Relaxed structures: PtPd4InGe

One point defect at a time was put into PtPd4InGe: Pd-on-Ge antisite; In-on-Pd antisite. The perfect cell has 28 atoms. Its lattice was held, and the atoms relaxed.

A neutral Pd-on-Ge antisite in PtPd4InGe (P4/mmm), 28-atom cell, relaxed in r2SCAN:
{"group": "I4/mmm", "cell": {"a": 8.025, "c": 14.057}, "sites": [["Ge", "2b", 0, 0, 0.5], ["Ge", "4c", 0, 0.5, 0], ["In", "8f", 0.25, 0.25, 0.25], ["Pd", "2a", 0, 0, 0], ["Pd", "16n", 0, 0.2485, 0.3947], ["Pd", "16n", 0, 0.2571, 0.1101], ["Pt", "4d", 0, 0.5, 0.25], ["Pt", "4e", 0, 0, 0.2476]]}

A neutral Pd-on-Ge antisite in PtPd4InGe (P4/mmm), 28-atom cell, relaxed in PBEsol:
{"group": "I4/mmm", "cell": {"a": 7.986, "c": 13.928}, "sites": [["Ge", "2b", 0, 0, 0.5], ["Ge", "4c", 0, 0.5, 0], ["In", "8f", 0.25, 0.25, 0.25], ["Pd", "2a", 0, 0, 0], ["Pd", "16n", 0, 0.2487, 0.3944], ["Pd", "16n", 0, 0.2564, 0.11], ["Pt", "4d", 0, 0.5, 0.25], ["Pt", "4e", 0, 0, 0.2478]]}

A neutral Pd-on-Ge antisite in PtPd4InGe (P4/mmm), 28-atom cell, relaxed in r2SCAN+rVV10:
{"group": "I4/mmm", "cell": {"a": 7.992, "c": 13.992}, "sites": [["Ge", "2b", 0, 0, 0.5], ["Ge", "4c", 0, 0.5, 0], ["In", "8f", 0.25, 0.25, 0.25], ["Pd", "2a", 0, 0, 0], ["Pd", "16n", 0, 0.2486, 0.3946], ["Pd", "16n", 0, 0.2568, 0.11], ["Pt", "4d", 0, 0.5, 0.25], ["Pt", "4e", 0, 0, 0.2477]]}

A neutral In-on-Pd antisite in PtPd4InGe (P4/mmm), 28-atom cell, relaxed in r2SCAN:
28
Lattice="0 8.0246 0 -8.0246 0 0 4.0123 4.0123 7.0284" pbc="T T T"
Pt 0 0.055 0.003
Pt 0 3.958 0.003
Pt -4.012 4.083 0.01
In -6.033 6.018 0.006
In -1.991 6.018 0.006
Pt -4.012 7.954 0.01
Pd -4.012 2.006 2.007
In 0 2.006 1.994
Pd -6.05 3.974 2.045
Pd -1.975 3.974 2.045
Pd -4.012 6.018 2.049
Pd 0 6.018 1.989
Pd -6.05 8.063 2.045
Pd -1.975 8.063 2.045
Ge -4.012 3.999 3.508
Ge -4.012 8.038 3.508
Ge 0 4.158 3.606
Ge 0 7.879 3.606
Pd 0 10.031 4.896
Pd -2.024 3.987 5.006
Pd 2.024 3.987 5.006
Pd -4.012 6.018 4.977
Pd -2.024 8.05 5.006
Pd 2.024 8.05 5.006
Pd -4.012 10.031 5.014
Pd 0 6.018 5.08
In -1.919 6.018 6.933
In 1.919 6.018 6.933

A neutral In-on-Pd antisite in PtPd4InGe (P4/mmm), 28-atom cell, relaxed in PBEsol:
28
Lattice="0 7.9859 0 -7.9859 0 0 3.993 3.993 6.9639" pbc="T T T"
Pt 0 0.05 0
Pt 0 3.943 0
Pt -3.993 4.062 0.01
In -6.001 5.989 0.004
In -1.985 5.989 0.004
Pt -3.993 7.917 0.01
Pd -3.993 1.996 1.982
In 0 1.996 1.986
Pd -6.019 3.959 2.022
Pd -1.967 3.959 2.022
Pd -3.993 5.989 2.029
Pd 0 5.989 1.962
Pd -6.019 8.02 2.022
Pd -1.967 8.02 2.022
Ge -3.993 3.979 3.475
Ge -3.993 7.999 3.475
Ge 0 4.143 3.571
Ge 0 7.836 3.571
Pd -3.993 5.989 4.935
Pd 0 9.982 4.856
Pd -2.013 3.968 4.961
Pd 2.013 3.968 4.961
Pd 0 5.989 5.045
Pd -2.013 8.011 4.961
Pd 2.013 8.011 4.961
Pd -3.993 9.982 4.967
In -1.918 5.989 6.877
In 1.918 5.989 6.877

A neutral In-on-Pd antisite in PtPd4InGe (P4/mmm), 28-atom cell, relaxed in r2SCAN+rVV10:
28
Lattice="0 7.9918 0 -7.9918 0 0 3.9959 3.9959 6.996" pbc="T T T"
Pt 0 0.054 0.002
Pt 0 3.942 0.002
Pt -3.996 4.065 0.01
In -6.008 5.994 0.006
In -1.984 5.994 0.006
Pt -3.996 7.922 0.01
Pd -3.996 1.998 1.996
In 0 1.998 1.989
Pd -6.024 3.959 2.034
Pd -1.968 3.959 2.034
Pd -3.996 5.994 2.039
Pd 0 5.994 1.977
Pd -6.024 8.029 2.034
Pd -1.968 8.029 2.034
Ge -3.996 3.982 3.492
Ge -3.996 8.006 3.492
Ge 0 4.141 3.587
Ge 0 7.846 3.587
Pd 0 9.99 4.875
Pd -2.015 3.971 4.983
Pd 2.015 3.971 4.983
Pd -3.996 5.994 4.955
Pd -2.015 8.017 4.983
Pd 2.015 8.017 4.983
Pd -3.996 9.99 4.992
Pd 0 5.994 5.059
In -1.914 5.994 6.905
In 1.914 5.994 6.905
